Relaxed structures: Fe3In4

Hydrostatic pressure was applied to Fe3In4. The atoms and the lattice relaxed at each pressure.

Fe3In4 (C2/m), spin-polarized, relaxed in PBEsol:
{"group": "C2/m", "cell": {"a": 12.159, "b": 4.234, "c": 5.343, "beta": 112.15}, "sites": [["Fe", "2a", 0, 0, 0], ["Fe", "4i", 0.2106, 0, 0.3565], ["In", "4i", 0.0688, 0.5, 0.2993], ["In", "4i", 0.1691, 0, 0.8076]]}

Fe3In4 (C2/m), at 4 GPa, spin-polarized, relaxed in PBEsol:
{"group": "C2/m", "cell": {"a": 11.78, "b": 4.186, "c": 5.333, "beta": 112.76}, "sites": [["Fe", "2a", 0, 0, 0], ["Fe", "4i", 0.2109, 0, 0.3544], ["In", "4i", 0.0629, 0.5, 0.2992], ["In", "4i", 0.1704, 0, 0.8057]]}

Fe3In4 (C2/m), at 8 GPa, spin-polarized, relaxed in PBEsol:
{"group": "C2/m", "cell": {"a": 11.312, "b": 4.168, "c": 5.365, "beta": 113.07}, "sites": [["Fe", "2a", 0, 0, 0], ["Fe", "4i", 0.2116, 0, 0.3533], ["In", "4i", 0.0562, 0.5, 0.2944], ["In", "4i", 0.1733, 0, 0.8042]]}

Fe3In4 (C2/m), at 12 GPa, spin-polarized, relaxed in PBEsol:
{"group": "C2/m", "cell": {"a": 10.988, "b": 4.145, "c": 5.383, "beta": 113.2}, "sites": [["Fe", "2a", 0, 0, 0], ["Fe", "4i", 0.2124, 0, 0.3534], ["In", "4i", 0.0512, 0.5, 0.2911], ["In", "4i", 0.1758, 0, 0.8038]]}

Fe3In4 (C2/m), at 16 GPa, spin-polarized, relaxed in PBEsol:
{"group": "C2/m", "cell": {"a": 10.76, "b": 4.122, "c": 5.384, "beta": 113.33}, "sites": [["Fe", "2a", 0, 0, 0], ["Fe", "4i", 0.2131, 0, 0.3536], ["In", "4i", 0.0474, 0.5, 0.289], ["In", "4i", 0.1776, 0, 0.8036]]}
